Relaxed structures: SrMgSF2

In SrMgSF2, every Sr atom was replaced by Ca or Ba. Each began in the structure of SrMgSF2, and the atoms and the lattice relaxed within its symmetry.

SrMgSF2 (P4mm), relaxed in PBEsol (GPAW):
{"group": "P4mm", "cell": {"a": 3.951, "c": 5.519}, "sites": [["F", "2c", 0, 0.5, 0.3126], ["Mg", "1b", 0.5, 0.5, 0.4005], ["S", "1b", 0.5, 0.5, 0.8376], ["Sr", "1a", 0, 0, 0.0007]]}

SrMgSF2 (P4mm), relaxed in AM05 (Quantum ESPRESSO):
{"group": "P4mm", "cell": {"a": 3.951, "c": 5.604}, "sites": [["F", "2c", 0, 0.5, 0.3117], ["Mg", "1b", 0.5, 0.5, 0.4046], ["S", "1b", 0.5, 0.5, 0.8352], ["Sr", "1a", 0, 0, 0.0009]]}

SrMgSF2 (P4mm), relaxed in MS2 (GPAW):
{"group": "P4mm", "cell": {"a": 3.952, "c": 5.615}, "sites": [["F", "2c", 0, 0.5, 0.3119], ["Mg", "1b", 0.5, 0.5, 0.405], ["S", "1b", 0.5, 0.5, 0.8327], ["Sr", "1a", 0, 0, 0.0025]]}

CaMgSF2 (P4mm), relaxed in PBEsol (GPAW):
{"group": "P4mm", "cell": {"a": 3.785, "c": 5.591}, "sites": [["Ca", "1a", 0, 0, 0.0095], ["F", "2c", 0, 0.5, 0.3015], ["Mg", "1b", 0.5, 0.5, 0.4116], ["S", "1b", 0.5, 0.5, 0.8399]]}

CaMgSF2 (P4mm), relaxed in AM05 (Quantum ESPRESSO):
{"group": "P4mm", "cell": {"a": 3.796, "c": 5.623}, "sites": [["Ca", "1a", 0, 0, 0.0086], ["F", "2c", 0, 0.5, 0.3021], ["Mg", "1b", 0.5, 0.5, 0.4121], ["S", "1b", 0.5, 0.5, 0.8392]]}

BaMgSF2 (P4mm), relaxed in PBEsol (GPAW):
{"group": "P4mm", "cell": {"a": 4.213, "c": 5.174}, "sites": [["Ba", "1a", 0, 0, 0.9787], ["F", "2c", 0, 0.5, 0.3314], ["Mg", "1b", 0.5, 0.5, 0.3743], ["S", "1b", 0.5, 0.5, 0.8483]]}

BaMgSF2 (P4mm), relaxed in AM05 (Quantum ESPRESSO):
{"group": "P4mm", "cell": {"a": 4.225, "c": 5.224}, "sites": [["Ba", "1a", 0, 0, 0.978], ["F", "2c", 0, 0.5, 0.3309], ["Mg", "1b", 0.5, 0.5, 0.3763], ["S", "1b", 0.5, 0.5, 0.848]]}

BaMgSF2 (P4mm), relaxed in MS2 (GPAW):
{"group": "P4mm", "cell": {"a": 4.25, "c": 5.158}, "sites": [["Ba", "1a", 0, 0, 0.9772], ["F", "2c", 0, 0.5, 0.3326], ["Mg", "1b", 0.5, 0.5, 0.3733], ["S", "1b", 0.5, 0.5, 0.8485]]}

CaMgSF2 (P4mm), held on the lattice of SrMgSF2, relaxed in r2SCAN (VASP):
{"group": "P4mm", "cell": {"a": 3.947, "c": 5.581}, "sites": [["Ca", "1a", 0, 0, 0.0105], ["F", "2c", 0, 0.5, 0.3058], ["Mg", "1b", 0.5, 0.5, 0.4009], ["S", "1b", 0.5, 0.5, 0.8409]]}

CaMgSF2 (P4mm), held on the lattice of SrMgSF2, relaxed in PBEsol (GPAW):
{"group": "P4mm", "cell": {"a": 3.95, "c": 5.523}, "sites": [["Ca", "1a", 0, 0, 0.0099], ["F", "2c", 0, 0.5, 0.3046], ["Mg", "1b", 0.5, 0.5, 0.3997], ["S", "1b", 0.5, 0.5, 0.8451]]}

CaMgSF2 (P4mm), held on the lattice of SrMgSF2, relaxed in AM05 (Quantum ESPRESSO):
{"group": "P4mm", "cell": {"a": 3.951, "c": 5.604}, "sites": [["Ca", "1a", 0, 0, 0.0092], ["F", "2c", 0, 0.5, 0.3043], ["Mg", "1b", 0.5, 0.5, 0.4032], ["S", "1b", 0.5, 0.5, 0.843]]}
